Tetragonal Pt3AgZn2 from first principles

The starting structure is a calculated one from the Alexandria database (agm003436068).

r2SCAN: meta-GGA DFT (VASP), gave the structure
HSE06: hybrid DFT (VASP), at the r2SCAN geometry
PBEsol: plane-wave DFT (VASP), relaxed for itself
PET-OMAD-S: machine-learned potential, relaxed for itself

Computing times, on virtual CPUs of a shared Intel Xeon server
Method | k-points | One run
r2SCAN (VASP) | 13×13×4 | not given
PBEsol (VASP) | 13×13×4 | not given
MS2 (GPAW) | 13×13×4 | 1.8 min on 6 CPUs
HSE06 (VASP) | 10×10×4 | not given
PET-OMAD-S | n/a | under 1 s on 1 CPU
One run is the wall time to compute the 6-atom cell from scratch, at fixed geometry with those k-points, plus any analysis of its bands, orbitals and charges, which differs between methods. HSE06 (VASP) takes its exact exchange from every second k-point along each axis.

Optical values are for the mean permittivity over polarisations, from direct transitions, broadened by 0.1 eV or more, and lack excitons, local fields and phonons. They have a k-mesh of their own (24×24×8), which can leave them a few per cent off. Free electrons have Gaussian fillings of 0.2 eV here, and an assumed damping of 0.1 eV. In tests on known metals, the reflectance of orange or red light was typically 5 points off, but up to 30 in coloured ones such as copper and gold. In tests on known crystals, the index and extinction at 193 nm were typically 0.1 off, and at times 0.6. HSE06 tends to make a metal's bands too wide and its moments too large, so a GGA is often nearer to measurement. The density of states is a broadened average over interpolated bands, and can be 20% or more from the value at the Fermi level itself.

The crystal is tetragonal (P4/mmm). Its primitive cell in JSON:
{"lattice_angstrom": [[2.8536, 0.0, 0.0], [0.0, 2.8536, 0.0], [0.0, 0.0, 10.9623]], "species": ["Zn", "Zn", "Ag", "Pt", "Pt", "Pt"], "fractional": [[0.5, 0.5, 0.1599], [0.5, 0.5, 0.8401], [0.5, 0.5, 0.5], [0.0, 0.0, 0.0], [0.0, 0.0, 0.3127], [0.0, 0.0, 0.6873]]}

Property | Method and value
Formation energy (eV/atom) | r2SCAN gives −0.434, PBEsol gives −0.377, PET-OMAD-S gives −0.379
Volume per atom (Å³) | r2SCAN gives 14.88, PBEsol gives 14.56, PET-OMAD-S gives 14.52
Reflectance at 589 nm (%) | r2SCAN gives 55.6, PBEsol gives 56.9
Refractive index at 589 nm | r2SCAN gives 2.49, PBEsol gives 2.65
Extinction coefficient at 193 nm | r2SCAN gives 1.62, PBEsol gives 1.65
Bulk modulus (GPa) | PBEsol gives 198, PET-OMAD-S gives 181
Density of states at E_F (states/eV per atom) | r2SCAN gives 0.27, HSE06 gives 0.21, PBEsol gives 0.29
Shear modulus (GPa) | PBEsol gives 64, PET-OMAD-S gives 57

It has no band gap in r2SCAN. It has none in HSE06 either.

At 0 K, PBEsol finds no imaginary vibration at the zone centre.